Relaxed structures: Pt2Al3

In Pt2Al3, one Al atom in 18 (6-fold site) was replaced by Fe, Co or Hg. All runs used one cell of 30 atoms, in which the atoms and the lattice relaxed.

Fe substituting for Al (6-fold site) in Pt2Al3 (P-3m1), 1 in 18, spin-polarized, relaxed in r2SCAN:
{"group": "P-31m", "cell": {"a": 7.29, "c": 10.393}, "sites": [["Al", "1b", 0, 0, 0.5], ["Al", "2c", "1/3", "2/3", 0], ["Al", "2d", "1/3", "2/3", 0.5], ["Al", "6k", 0, 0.3338, 0.1757], ["Al", "6k", 0, 0.335, 0.6766], ["Fe", "1a", 0, 0, 0], ["Pt", "6k", 0, 0.3326, 0.4167], ["Pt", "6k", 0, 0.3333, 0.9161]]}

Fe substituting for Al (6-fold site) in Pt2Al3 (P-3m1), 1 in 18, spin-polarized, relaxed in PBEsol:
{"group": "P-31m", "cell": {"a": 7.276, "c": 10.364}, "sites": [["Al", "1b", 0, 0, 0.5], ["Al", "2c", "1/3", "2/3", 0], ["Al", "2d", "1/3", "2/3", 0.5], ["Al", "6k", 0, 0.3319, 0.1757], ["Al", "6k", 0, 0.3358, 0.6771], ["Fe", "1a", 0, 0, 0], ["Pt", "6k", 0, 0.3324, 0.4173], ["Pt", "6k", 0, 0.3331, 0.9174]]}

Fe substituting for Al (6-fold site) in Pt2Al3 (P-3m1), 1 in 18, spin-polarized, relaxed in HSE06:
{"group": "P-31m", "cell": {"a": 7.291, "c": 10.376}, "sites": [["Al", "1b", 0, 0, 0.5], ["Al", "2c", "1/3", "2/3", 0], ["Al", "2d", "1/3", "2/3", 0.5], ["Al", "6k", 0, 0.3334, 0.1764], ["Al", "6k", 0, 0.3351, 0.6773], ["Fe", "1a", 0, 0, 0], ["Pt", "6k", 0, 0.3325, 0.4182], ["Pt", "6k", 0, 0.3343, 0.9173]]}

Fe substituting for Al (6-fold site) in Pt2Al3 (P-3m1), 1 in 18, spin-polarized, relaxed in HISS:
{"group": "P-31m", "cell": {"a": 7.275, "c": 10.338}, "sites": [["Al", "1b", 0, 0, 0.5], ["Al", "2c", "1/3", "2/3", 0], ["Al", "2d", "1/3", "2/3", 0.5], ["Al", "6k", 0, 0.3337, 0.1765], ["Al", "6k", 0, 0.335, 0.6775], ["Fe", "1a", 0, 0, 0], ["Pt", "6k", 0, 0.3326, 0.4188], ["Pt", "6k", 0, 0.3345, 0.9179]]}

Co substituting for Al (6-fold site) in Pt2Al3 (P-3m1), 1 in 18, spin-polarized, relaxed in r2SCAN:
{"group": "P-31m", "cell": {"a": 7.279, "c": 10.403}, "sites": [["Al", "1b", 0, 0, 0.5], ["Al", "2c", "1/3", "2/3", 0], ["Al", "2d", "1/3", "2/3", 0.5], ["Al", "6k", 0, 0.3329, 0.1756], ["Al", "6k", 0, 0.3353, 0.6767], ["Co", "1a", 0, 0, 0], ["Pt", "6k", 0, 0.3325, 0.4163], ["Pt", "6k", 0, 0.3338, 0.916]]}

Co substituting for Al (6-fold site) in Pt2Al3 (P-3m1), 1 in 18, spin-polarized, relaxed in PBEsol:
{"group": "P-31m", "cell": {"a": 7.265, "c": 10.369}, "sites": [["Al", "1b", 0, 0, 0.5], ["Al", "2c", "1/3", "2/3", 0], ["Al", "2d", "1/3", "2/3", 0.5], ["Al", "6k", 0, 0.3286, 0.1751], ["Al", "6k", 0, 0.3367, 0.6774], ["Co", "1a", 0, 0, 0], ["Pt", "6k", 0, 0.3324, 0.4168], ["Pt", "6k", 0, 0.3343, 0.9175]]}

Co substituting for Al (6-fold site) in Pt2Al3 (P-3m1), 1 in 18, spin-polarized, relaxed in HSE06:
{"group": "P-31m", "cell": {"a": 7.281, "c": 10.385}, "sites": [["Al", "1b", 0, 0, 0.5], ["Al", "2c", "1/3", "2/3", 0], ["Al", "2d", "1/3", "2/3", 0.5], ["Al", "6k", 0, 0.3323, 0.1761], ["Al", "6k", 0, 0.3357, 0.6773], ["Co", "1a", 0, 0, 0], ["Pt", "6k", 0, 0.3324, 0.4178], ["Pt", "6k", 0, 0.335, 0.9171]]}

Co substituting for Al (6-fold site) in Pt2Al3 (P-3m1), 1 in 18, spin-polarized, relaxed in HISS:
{"group": "P-31m", "cell": {"a": 7.264, "c": 10.349}, "sites": [["Al", "1b", 0, 0, 0.5], ["Al", "2c", "1/3", "2/3", 0], ["Al", "2d", "1/3", "2/3", 0.5], ["Al", "6k", 0, 0.3326, 0.1763], ["Al", "6k", 0, 0.3356, 0.6774], ["Co", "1a", 0, 0, 0], ["Pt", "6k", 0, 0.3324, 0.4185], ["Pt", "6k", 0, 0.3352, 0.9175]]}

Hg substituting for Al (6-fold site) in Pt2Al3 (P-3m1), 1 in 18, relaxed in r2SCAN:
{"group": "P-31m", "cell": {"a": 7.336, "c": 10.454}, "sites": [["Al", "1b", 0, 0, 0.5], ["Al", "2c", "1/3", "2/3", 0], ["Al", "2d", "1/3", "2/3", 0.5], ["Al", "6k", 0, 0.3326, 0.1779], ["Al", "6k", 0, 0.3346, 0.6742], ["Hg", "1a", 0, 0, 0], ["Pt", "6k", 0, 0.3325, 0.4177], ["Pt", "6k", 0, 0.3475, 0.9108]]}

Hg substituting for Al (6-fold site) in Pt2Al3 (P-3m1), 1 in 18, relaxed in PBEsol:
{"group": "P-31m", "cell": {"a": 7.324, "c": 10.432}, "sites": [["Al", "1b", 0, 0, 0.5], ["Al", "2c", "1/3", "2/3", 0], ["Al", "2d", "1/3", "2/3", 0.5], ["Al", "6k", 0, 0.3314, 0.1778], ["Al", "6k", 0, 0.335, 0.6746], ["Hg", "1a", 0, 0, 0], ["Pt", "6k", 0, 0.3325, 0.4185], ["Pt", "6k", 0, 0.3474, 0.9119]]}

Hg substituting for Al (6-fold site) in Pt2Al3 (P-3m1), 1 in 18, relaxed in HSE06:
{"group": "P-31m", "cell": {"a": 7.334, "c": 10.436}, "sites": [["Al", "1b", 0, 0, 0.5], ["Al", "2c", "1/3", "2/3", 0], ["Al", "2d", "1/3", "2/3", 0.5], ["Al", "6k", 0, 0.3325, 0.1786], ["Al", "6k", 0, 0.3346, 0.675], ["Hg", "1a", 0, 0, 0], ["Pt", "6k", 0, 0.3326, 0.4192], ["Pt", "6k", 0, 0.3477, 0.9123]]}

Hg substituting for Al (6-fold site) in Pt2Al3 (P-3m1), 1 in 18, relaxed in HISS:
{"group": "P-31m", "cell": {"a": 7.32, "c": 10.391}, "sites": [["Al", "1b", 0, 0, 0.5], ["Al", "2c", "1/3", "2/3", 0], ["Al", "2d", "1/3", "2/3", 0.5], ["Al", "6k", 0, 0.3331, 0.1786], ["Al", "6k", 0, 0.3344, 0.6753], ["Hg", "1a", 0, 0, 0], ["Pt", "6k", 0, 0.3326, 0.4198], ["Pt", "6k", 0, 0.3472, 0.9132]]}
